Relaxed structures: La2YAl3O9

In La2YAl3O9 at 3 GPa, every Y atom was replaced by Sc or Ti. Each began in the structure of La2YAl3O9, and the atoms and the lattice relaxed at 3 GPa within its symmetry.

La2ScAl3O9 (Cmmm), at 3 GPa, relaxed in PBEsol (VASP):
{"group": "Cmmm", "cell": {"a": 5.247, "b": 15.675, "c": 3.705}, "sites": [["Al", "2b", 0, 0.5, 0], ["Al", "4i", 0, 0.1641, 0], ["La", "4j", 0, 0.3361, 0.5], ["O", "2c", 0, 0.5, 0.5], ["O", "4e", 0.25, 0.25, 0], ["O", "4j", 0, 0.1595, 0.5], ["O", "8p", 0.2448, 0.0803, 0], ["Sc", "2d", 0, 0, 0.5]]}

La2TiAl3O9 (Cmmm), at 3 GPa, spin-polarized, relaxed in PBEsol (VASP):
{"group": "Cmmm", "cell": {"a": 5.245, "b": 15.587, "c": 3.709}, "sites": [["Al", "2b", 0, 0.5, 0], ["Al", "4i", 0, 0.1637, 0], ["La", "4j", 0, 0.3375, 0.5], ["O", "2c", 0, 0.5, 0.5], ["O", "4e", 0.25, 0.25, 0], ["O", "4j", 0, 0.1569, 0.5], ["O", "8p", 0.2446, 0.0799, 0], ["Ti", "2d", 0, 0, 0.5]]}
